BaBSiH (P3m1)

BaBSiH was derived from BaAlSiH (P3m1) by replacing Al by B.

How was it computed?
The geometry is from PBEsol (VASP, 520 eV cutoff) under symmetry constraints. Values from the machine-learned potential PET-OMat-S and PBE (GPAW) follow a separate relaxation.

Computing times, on virtual CPUs of a shared server
Method | k-points | One run
PBEsol (VASP) | 11×11×8 | not given
PBE (GPAW) | 11×11×8 | 58 s on 2 CPUs
MS2 (VASP) | 11×11×8 | not given
PET-OMat-S | n/a | under 1 s on 1 CPU
One run is the wall time to compute the 4-atom cell from scratch, at fixed geometry with those k-points, plus any analysis of its bands, orbitals and charges, which differs between methods.

The density of states is a broadened average over interpolated bands, and can be 20% or more from the value at the Fermi level itself.

Where are the atoms?
The crystal is trigonal (P3m1). Its primitive cell in extended XYZ format, in Å:
4
Lattice="3.7598 0 0 -1.8799 3.2561 0 0 0 5.0973" pbc="T T T"
H 1.88 1.085 1.015
B 1.88 1.085 2.288
Si 0 2.171 2.601
Ba 0 0 5.02

What does the calculation predict?
Property | PBEsol | PET-OMat-S | PBE
Formation energy (eV/atom) | −0.196 | −0.115 | −0.134
Volume per atom (Å³) | 15.60 | 16.27 | 16.20
Bulk modulus (GPa) | n/a | 58 | n/a
Density of states at E_F (states/eV per atom) | 0.10 | n/a | 0.07
Highest phonon at Γ (cm⁻¹) | 1974 | 2028 | n/a

It has no band gap in PBEsol, and the states at the Fermi level are mainly Ba d and Si p.

What is known of its stability?
At 0 K, PBEsol finds no imaginary vibration at the zone centre.